Relaxed structures: NaC

Films of NaC with (010) faces were cut to different thicknesses. Each has the bulk's composition, and bare surfaces. The in-plane lattice was held at the bulk's, and all atoms relaxed.

NaC (Immm), relaxed in r2SCAN+D3(BJ):
{"group": "Immm", "cell": {"a": 4.081, "b": 5.373, "c": 6.275}, "sites": [["C", "4g", 0, 0.3834, 0], ["Na", "4i", 0, 0, 0.2452]]}

The (010) surface of NaC (Immm), 8.1 Å film, relaxed in HSE06:
12
Lattice="6.3303 0 0 0 4.151 0 0 0 19.6556" pbc="T T F"
C 0 0 6.622
Na 1.461 2.075 7.179
Na 4.87 2.075 7.179
C 0 0 7.874
C 3.165 2.075 9.201
Na 1.564 0 9.828
Na 4.767 0 9.828
C 3.165 2.075 10.454
C 0 0 11.782
Na 1.461 2.075 12.476
Na 4.87 2.075 12.476
C 0 0 13.034

The (010) surface of NaC (Immm), 8.1 Å film, relaxed in PBEsol:
12
Lattice="6.3058 0 0 0 4.1133 0 0 0 19.6556" pbc="T T F"
C 0 0 6.619
Na 1.461 2.057 7.173
Na 4.844 2.057 7.173
C 0 0 7.88
C 3.153 2.057 9.196
Na 1.557 0 9.828
Na 4.749 0 9.828
C 3.153 2.057 10.459
C 0 0 11.775
Na 1.461 2.057 12.483
Na 4.844 2.057 12.483
C 0 0 13.037

The (010) surface of NaC (Immm), 8.1 Å film, relaxed in r2SCAN:
12
Lattice="6.3204 0 0 0 4.1228 0 0 0 19.6556" pbc="T T F"
C 0 0 6.618
Na 1.462 2.061 7.17
Na 4.858 2.061 7.17
C 0 0 7.872
C 3.16 2.061 9.2
Na 1.564 0 9.828
Na 4.756 0 9.828
C 3.16 2.061 10.456
C 0 0 11.784
Na 1.462 2.061 12.486
Na 4.858 2.061 12.486
C 0 0 13.038

The (010) surface of NaC (Immm), 8.1 Å film, relaxed in r2SCAN+D3(BJ):
12
Lattice="6.2751 0 0 0 4.0817 0 0 0 19.6556" pbc="T T F"
C 0 0 6.617
Na 1.462 2.041 7.171
Na 4.813 2.041 7.171
C 0 0 7.871
C 3.138 2.041 9.2
Na 1.549 0 9.828
Na 4.727 0 9.828
C 3.138 2.041 10.456
C 0 0 11.785
Na 1.462 2.041 12.485
Na 4.813 2.041 12.485
C 0 0 13.039

The (010) surface of NaC (Immm), 10.8 Å film, relaxed in HSE06:
16
Lattice="6.3303 0 0 0 4.151 0 0 0 22.3533" pbc="T T F"
C 0 0 6.689
Na 1.459 2.075 7.166
Na 4.871 2.075 7.166
C 0 0 7.941
C 3.165 2.075 9.084
Na 1.56 0 9.878
Na 4.77 0 9.878
C 3.165 2.075 10.336
C 0 0 12.017
Na 1.605 2.075 12.475
Na 4.725 2.075 12.475
C 0 0 13.269
C 3.165 2.075 14.413
Na 1.706 0 15.187
Na 4.624 0 15.187
C 3.165 2.075 15.664

The (010) surface of NaC (Immm), 10.8 Å film, relaxed in PBEsol:
16
Lattice="6.3058 0 0 0 4.1133 0 0 0 22.3533" pbc="T T F"
C 0 0 6.686
Na 1.459 2.057 7.159
Na 4.847 2.057 7.159
C 0 0 7.947
C 3.153 2.057 9.078
Na 1.552 0 9.88
Na 4.754 0 9.88
C 3.153 2.057 10.34
C 0 0 12.014
Na 1.601 2.057 12.473
Na 4.705 2.057 12.473
C 0 0 13.275
C 3.153 2.057 14.406
Na 1.694 0 15.194
Na 4.612 0 15.194
C 3.153 2.057 15.667

The (010) surface of NaC (Immm), 10.8 Å film, relaxed in r2SCAN:
16
Lattice="6.3204 0 0 0 4.1228 0 0 0 22.3533" pbc="T T F"
C 0 0 6.681
Na 1.46 2.061 7.156
Na 4.86 2.061 7.156
C 0 0 7.935
C 3.16 2.061 9.085
Na 1.56 0 9.877
Na 4.76 0 9.877
C 3.16 2.061 10.34
C 0 0 12.014
Na 1.6 2.061 12.476
Na 4.72 2.061 12.476
C 0 0 13.268
C 3.16 2.061 14.418
Na 1.7 0 15.197
Na 4.62 0 15.197
C 3.16 2.061 15.672

The (010) surface of NaC (Immm), 10.8 Å film, relaxed in r2SCAN+D3(BJ):
16
Lattice="6.2751 0 0 0 4.0817 0 0 0 22.3533" pbc="T T F"
C 0 0 6.685
Na 1.459 2.041 7.163
Na 4.816 2.041 7.163
C 0 0 7.938
C 3.138 2.041 9.094
Na 1.545 0 9.883
Na 4.73 0 9.883
C 3.138 2.041 10.348
C 0 0 12.005
Na 1.593 2.041 12.47
Na 4.682 2.041 12.47
C 0 0 13.259
C 3.138 2.041 14.415
Na 1.678 0 15.191
Na 4.597 0 15.191
C 3.138 2.041 15.668

The (010) surface of NaC (Immm), 13.5 Å film, relaxed in HSE06:
20
Lattice="6.3303 0 0 0 4.151 0 0 0 25.051" pbc="T T F"
C 0 0 6.657
Na 1.46 2.075 7.17
Na 4.87 2.075 7.17
C 0 0 7.909
C 3.165 2.075 9.131
Na 1.559 0 9.854
Na 4.771 0 9.854
C 3.165 2.075 10.384
C 0 0 11.901
Na 1.614 2.075 12.525
Na 4.716 2.075 12.525
C 0 0 13.15
C 3.165 2.075 14.667
Na 1.559 0 15.197
Na 4.771 0 15.197
C 3.165 2.075 15.92
C 0 0 17.142
Na 1.46 2.075 17.881
Na 4.87 2.075 17.881
C 0 0 18.394

The (010) surface of NaC (Immm), 13.5 Å film, relaxed in PBEsol:
20
Lattice="6.3058 0 0 0 4.1133 0 0 0 25.051" pbc="T T F"
C 0 0 6.655
Na 1.461 2.057 7.164
Na 4.845 2.057 7.164
C 0 0 7.916
C 3.153 2.057 9.126
Na 1.552 0 9.856
Na 4.754 0 9.856
C 3.153 2.057 10.388
C 0 0 11.896
Na 1.611 2.057 12.525
Na 4.695 2.057 12.525
C 0 0 13.155
C 3.153 2.057 14.663
Na 1.552 0 15.195
Na 4.754 0 15.195
C 3.153 2.057 15.925
C 0 0 17.135
Na 1.461 2.057 17.887
Na 4.845 2.057 17.887
C 0 0 18.396

The (010) surface of NaC (Immm), 13.5 Å film, relaxed in r2SCAN:
20
Lattice="6.3204 0 0 0 4.1228 0 0 0 25.051" pbc="T T F"
C 0 0 6.65
Na 1.462 2.061 7.158
Na 4.859 2.061 7.158
C 0 0 7.904
C 3.16 2.061 9.129
Na 1.56 0 9.852
Na 4.76 0 9.852
C 3.16 2.061 10.384
C 0 0 11.899
Na 1.609 2.061 12.525
Na 4.712 2.061 12.525
C 0 0 13.152
C 3.16 2.061 14.667
Na 1.56 0 15.199
Na 4.76 0 15.199
C 3.16 2.061 15.922
C 0 0 17.147
Na 1.462 2.061 17.893
Na 4.859 2.061 17.893
C 0 0 18.401

The (010) surface of NaC (Immm), 13.5 Å film, relaxed in r2SCAN+D3(BJ):
20
Lattice="6.2751 0 0 0 4.0817 0 0 0 25.051" pbc="T T F"
C 0 0 6.661
Na 1.461 2.041 7.172
Na 4.814 2.041 7.172
C 0 0 7.914
C 3.138 2.041 9.143
Na 1.545 0 9.864
Na 4.73 0 9.864
C 3.138 2.041 10.397
C 0 0 11.9
Na 1.601 2.041 12.525
Na 4.674 2.041 12.525
C 0 0 13.151
C 3.138 2.041 14.654
Na 1.545 0 15.187
Na 4.73 0 15.187
C 3.138 2.041 15.908
C 0 0 17.137
Na 1.461 2.041 17.879
Na 4.814 2.041 17.879
C 0 0 18.39

The (010) surface of NaC (Immm), 16.2 Å film, relaxed in HSE06:
24
Lattice="6.3303 0 0 0 4.151 0 0 0 27.7487" pbc="T T F"
C 0 0 6.67
Na 1.46 2.075 7.169
Na 4.87 2.075 7.169
C 0 0 7.922
C 3.165 2.075 9.113
Na 1.559 0 9.864
Na 4.771 0 9.864
C 3.165 2.075 10.365
C 0 0 11.945
Na 1.613 2.075 12.505
Na 4.717 2.075 12.505
C 0 0 13.195
C 3.165 2.075 14.553
Na 1.552 0 15.243
Na 4.778 0 15.243
C 3.165 2.075 15.804
C 0 0 17.384
Na 1.606 2.075 17.885
Na 4.724 2.075 17.885
C 0 0 18.636
C 3.165 2.075 19.827
Na 1.705 0 20.58
Na 4.625 0 20.58
C 3.165 2.075 21.079

The (010) surface of NaC (Immm), 16.2 Å film, relaxed in PBEsol:
24
Lattice="6.3058 0 0 0 4.1133 0 0 0 27.7487" pbc="T T F"
C 0 0 6.668
Na 1.46 2.057 7.163
Na 4.846 2.057 7.163
C 0 0 7.929
C 3.153 2.057 9.108
Na 1.551 0 9.866
Na 4.755 0 9.866
C 3.153 2.057 10.37
C 0 0 11.94
Na 1.609 2.057 12.505
Na 4.697 2.057 12.505
C 0 0 13.2
C 3.153 2.057 14.548
Na 1.544 0 15.244
Na 4.762 0 15.244
C 3.153 2.057 15.808
C 0 0 17.379
Na 1.602 2.057 17.882
Na 4.704 2.057 17.882
C 0 0 18.641
C 3.153 2.057 19.82
Na 1.693 0 20.586
Na 4.613 0 20.586
C 3.153 2.057 21.081

The (010) surface of NaC (Immm), 16.2 Å film, relaxed in r2SCAN:
24
Lattice="6.3204 0 0 0 4.1228 0 0 0 27.7487" pbc="T T F"
C 0 0 6.661
Na 1.461 2.061 7.156
Na 4.859 2.061 7.156
C 0 0 7.915
C 3.16 2.061 9.111
Na 1.559 0 9.861
Na 4.761 0 9.861
C 3.16 2.061 10.366
C 0 0 11.941
Na 1.608 2.061 12.504
Na 4.713 2.061 12.504
C 0 0 13.194
C 3.16 2.061 14.555
Na 1.553 0 15.244
Na 4.768 0 15.244
C 3.16 2.061 15.808
C 0 0 17.383
Na 1.601 2.061 17.888
Na 4.72 2.061 17.888
C 0 0 18.638
C 3.16 2.061 19.834
Na 1.699 0 20.592
Na 4.621 0 20.592
C 3.16 2.061 21.088

The (010) surface of NaC (Immm), 16.2 Å film, relaxed in r2SCAN+D3(BJ):
24
Lattice="6.2751 0 0 0 4.0817 0 0 0 27.7487" pbc="T T F"
C 0 0 6.678
Na 1.46 2.041 7.176
Na 4.815 2.041 7.176
C 0 0 7.932
C 3.138 2.041 9.132
Na 1.545 0 9.879
Na 4.73 0 9.879
C 3.138 2.041 10.386
C 0 0 11.946
Na 1.599 2.041 12.51
Na 4.676 2.041 12.51
C 0 0 13.198
C 3.138 2.041 14.551
Na 1.538 0 15.238
Na 4.737 0 15.238
C 3.138 2.041 15.803
C 0 0 17.363
Na 1.593 2.041 17.869
Na 4.682 2.041 17.869
C 0 0 18.617
C 3.138 2.041 19.817
Na 1.677 0 20.572
Na 4.598 0 20.572
C 3.138 2.041 21.071
